Relaxed structures: MgO

The amount of Ga in MgO was varied, by putting it in place of one Mg atom in cells of 54, 32 and 16 atoms. In each cell the atoms and the lattice relaxed.

MgO (Fm-3m), relaxed in MS-PBEl (VASP):
{"group": "Fm-3m", "cell": {"a": 4.24}, "sites": [["Mg", "4a", 0, 0, 0], ["O", "4b", 0, 0, 0.5]]}

Ga substituting for Mg in MgO (Fm-3m), 3.7% Ga, spin-polarized, relaxed in r2SCAN (VASP):
{"group": "Fm-3m", "cell": {"a": 12.636}, "sites": [["Ga", "4a", 0, 0, 0], ["Mg", "24e", 0, 0, 0.3345], ["Mg", "32f", 0.1666, 0.1666, 0.3334], ["Mg", "48h", 0, 0.1673, 0.1673], ["O", "4b", 0, 0, 0.5], ["O", "24e", 0, 0, 0.1727], ["O", "32f", 0.1666, 0.1666, 0.1666], ["O", "48i", 0, 0.1666, 0.3334]]}

Ga substituting for Mg in MgO (Fm-3m), 3.7% Ga, spin-polarized, relaxed in PBEsol (Quantum ESPRESSO):
{"group": "Fm-3m", "cell": {"a": 12.692}, "sites": [["Ga", "4a", 0, 0, 0], ["Mg", "24e", 0, 0, 0.3345], ["Mg", "32f", 0.1666, 0.1666, 0.3334], ["Mg", "48h", 0, 0.1672, 0.1672], ["O", "4b", 0, 0, 0.5], ["O", "24e", 0, 0, 0.1718], ["O", "32f", 0.1666, 0.1666, 0.1666], ["O", "48i", 0, 0.1666, 0.3334]]}

Ga substituting for Mg in MgO (Fm-3m), 3.7% Ga, spin-polarized, relaxed in MS-PBEl (VASP):
{"group": "Fm-3m", "cell": {"a": 12.769}, "sites": [["Ga", "4a", 0, 0, 0], ["Mg", "24e", 0, 0, 0.3346], ["Mg", "32f", 0.1666, 0.1666, 0.3334], ["Mg", "48h", 0, 0.1672, 0.1672], ["O", "4b", 0, 0, 0.5], ["O", "24e", 0, 0, 0.1727], ["O", "32f", 0.1666, 0.1666, 0.1666], ["O", "48i", 0, 0.1666, 0.3334]]}

Ga substituting for Mg in MgO (Fm-3m), 6.25% Ga, spin-polarized, relaxed in r2SCAN (VASP):
{"group": "Im-3m", "cell": {"a": 8.45}, "sites": [["Ga", "2a", 0, 0, 0], ["Mg", "6b", 0, 0, 0.5], ["Mg", "24h", 0, 0.2512, 0.2512], ["O", "8c", 0.25, 0.25, 0.25], ["O", "12d", 0, 0.25, 0.5], ["O", "12e", 0, 0, 0.2586]]}

Ga substituting for Mg in MgO (Fm-3m), 6.25% Ga, spin-polarized, relaxed in PBEsol (Quantum ESPRESSO):
{"group": "Im-3m", "cell": {"a": 8.485}, "sites": [["Ga", "2a", 0, 0, 0], ["Mg", "6b", 0, 0, 0.5], ["Mg", "24h", 0, 0.2511, 0.2511], ["O", "8c", 0.25, 0.25, 0.25], ["O", "12d", 0, 0.25, 0.5], ["O", "12e", 0, 0, 0.2566]]}

Ga substituting for Mg in MgO (Fm-3m), 6.25% Ga, spin-polarized, relaxed in MS-PBEl (VASP):
{"group": "Im-3m", "cell": {"a": 8.537}, "sites": [["Ga", "2a", 0, 0, 0], ["Mg", "6b", 0, 0, 0.5], ["Mg", "24h", 0, 0.2511, 0.2511], ["O", "8c", 0.25, 0.25, 0.25], ["O", "12d", 0, 0.25, 0.5], ["O", "12e", 0, 0, 0.2585]]}

Ga substituting for Mg in MgO (Fm-3m), 12.5% Ga, spin-polarized, relaxed in r2SCAN (VASP):
{"group": "Fm-3m", "cell": {"a": 8.508}, "sites": [["Ga", "4a", 0, 0, 0], ["Mg", "4b", 0, 0, 0.5], ["Mg", "24d", 0, 0.25, 0.25], ["O", "8c", 0.25, 0.25, 0.25], ["O", "24e", 0, 0, 0.2564]]}

Ga substituting for Mg in MgO (Fm-3m), 12.5% Ga, spin-polarized, relaxed in PBEsol (Quantum ESPRESSO):
{"group": "Fm-3m", "cell": {"a": 8.539}, "sites": [["Ga", "4a", 0, 0, 0], ["Mg", "4b", 0, 0, 0.5], ["Mg", "24d", 0, 0.25, 0.25], ["O", "8c", 0.25, 0.25, 0.25], ["O", "24e", 0, 0, 0.2555]]}

Ga substituting for Mg in MgO (Fm-3m), 12.5% Ga, spin-polarized, relaxed in MS-PBEl (VASP):
{"group": "Fm-3m", "cell": {"a": 8.593}, "sites": [["Ga", "4a", 0, 0, 0], ["Mg", "4b", 0, 0, 0.5], ["Mg", "24d", 0, 0.25, 0.25], ["O", "8c", 0.25, 0.25, 0.25], ["O", "24e", 0, 0, 0.2564]]}
